Relaxed structures: AgZn

In AgZn, every Ag atom was replaced by Mn, Cu or Au. Each began in the structure of AgZn, and the atoms and the lattice relaxed within its symmetry.

MnZn (Pm-3m), held on the lattice of AgZn, spin-polarized, relaxed in PBEsol (VASP):
{"group": "Pm-3m", "cell": {"a": 3.12}, "sites": [["Mn", "1a", 0, 0, 0], ["Zn", "1b", 0.5, 0.5, 0.5]]}
